Relaxed structures: SrAl2As2

One point defect at a time was put into SrAl2As2: Al vacancy; Sr vacancy; Al interstitial. The perfect cell has 35 atoms. Its lattice was held, and the atoms relaxed.

A neutral Al vacancy in SrAl2As2 (R-3m), 35-atom cell, relaxed in r2SCAN:
{"group": "R3", "cell": {"a": 10.708, "c": 26.225}, "sites": [["Al", "3a", 0, 0, 0.1319], ["Al", "9b", 0.0418, 0.8069, 0.7853], ["Al", "9b", 0.0428, 0.8, 0.6868], ["Al", "9b", 0.1466, 0.4252, 0.0199], ["Al", "9b", 0.1475, 0.4316, 0.1186], ["As", "3a", 0, 0, 0.3182], ["As", "3a", 0, 0, 0.8239], ["As", "9b", 0.0481, 0.8077, 0.9842], ["As", "9b", 0.05, 0.8119, 0.4916], ["As", "9b", 0.1395, 0.431, 0.3195], ["As", "9b", 0.1424, 0.4267, 0.8216], ["Sr", "3a", 0, 0, 0.573], ["Sr", "9b", 0.0519, 0.8102, 0.2406], ["Sr", "9b", 0.147, 0.4339, 0.5755]]}

A neutral Al vacancy in SrAl2As2 (R-3m), 35-atom cell, relaxed in PBEsol:
{"group": "R3", "cell": {"a": 10.653, "c": 26.035}, "sites": [["Al", "3a", 0, 0, 0.1302], ["Al", "9b", 0.0424, 0.8072, 0.7855], ["Al", "9b", 0.0433, 0.7997, 0.6865], ["Al", "9b", 0.1464, 0.4247, 0.0196], ["Al", "9b", 0.1473, 0.4318, 0.1188], ["As", "3a", 0, 0, 0.3176], ["As", "3a", 0, 0, 0.8246], ["As", "9b", 0.0471, 0.8121, 0.9846], ["As", "9b", 0.0497, 0.8116, 0.4924], ["As", "9b", 0.1398, 0.4308, 0.3189], ["As", "9b", 0.1419, 0.4266, 0.8224], ["Sr", "3a", 0, 0, 0.5729], ["Sr", "9b", 0.05, 0.8087, 0.2407], ["Sr", "9b", 0.1461, 0.4329, 0.5748]]}

A neutral Sr vacancy in SrAl2As2 (R-3m), 35-atom cell, relaxed in r2SCAN:
{"group": "R-3", "cell": {"a": 10.708, "c": 26.225}, "sites": [["Al", "6c", 0, 0, 0.4508], ["Al", "18f", 0.0455, 0.8072, 0.2156], ["Al", "18f", 0.0478, 0.812, 0.1166], ["As", "6c", 0, 0, 0.2525], ["As", "18f", 0.0479, 0.81, 0.9186], ["As", "18f", 0.0481, 0.8096, 0.414], ["Sr", "18f", 0.0537, 0.8072, 0.6667]]}

A neutral Sr vacancy in SrAl2As2 (R-3m), 35-atom cell, relaxed in PBEsol:
{"group": "R-3", "cell": {"a": 10.653, "c": 26.035}, "sites": [["Al", "6c", 0, 0, 0.4505], ["Al", "18f", 0.0447, 0.8063, 0.2159], ["Al", "18f", 0.0478, 0.8118, 0.1165], ["As", "6c", 0, 0, 0.2532], ["As", "18f", 0.0478, 0.8108, 0.9199], ["As", "18f", 0.0483, 0.8096, 0.4133], ["Sr", "18f", 0.053, 0.8076, 0.6666]]}

A neutral Al interstitial in SrAl2As2 (R-3m), 35-atom cell, relaxed in r2SCAN:
{"group": "R3", "cell": {"a": 10.708, "c": 26.225}, "sites": [["Al", "3a", 0, 0, 0.1651], ["Al", "3a", 0, 0, 0.2626], ["Al", "3a", 0, 0, 0.8767], ["Al", "9b", 0.0489, 0.8087, 0.8299], ["Al", "9b", 0.05, 0.8005, 0.9313], ["Al", "9b", 0.1428, 0.4292, 0.2625], ["Al", "9b", 0.1455, 0.4302, 0.1648], ["As", "3a", 0, 0, 0.4603], ["As", "3a", 0, 0, 0.9717], ["As", "9b", 0.0469, 0.8108, 0.6342], ["As", "9b", 0.0488, 0.8112, 0.1276], ["As", "9b", 0.1404, 0.4238, 0.46], ["As", "9b", 0.142, 0.4299, 0.9673], ["Sr", "3a", 0, 0, 0.7147], ["Sr", "9b", 0.0461, 0.8093, 0.3806], ["Sr", "9b", 0.1403, 0.4253, 0.715]]}

A neutral Al interstitial in SrAl2As2 (R-3m), 35-atom cell, relaxed in PBEsol:
{"group": "R3", "cell": {"a": 10.653, "c": 26.035}, "sites": [["Al", "3a", 0, 0, 0.165], ["Al", "3a", 0, 0, 0.263], ["Al", "3a", 0, 0, 0.8745], ["Al", "9b", 0.0495, 0.8014, 0.9314], ["Al", "9b", 0.0499, 0.8055, 0.8296], ["Al", "9b", 0.143, 0.4291, 0.2629], ["Al", "9b", 0.1453, 0.4307, 0.1648], ["As", "3a", 0, 0, 0.4595], ["As", "3a", 0, 0, 0.9719], ["As", "9b", 0.047, 0.8109, 0.6351], ["As", "9b", 0.0509, 0.8134, 0.1265], ["As", "9b", 0.1412, 0.4246, 0.46], ["As", "9b", 0.1419, 0.4297, 0.9681], ["Sr", "3a", 0, 0, 0.7152], ["Sr", "9b", 0.0465, 0.8095, 0.3807], ["Sr", "9b", 0.1405, 0.4248, 0.7149]]}
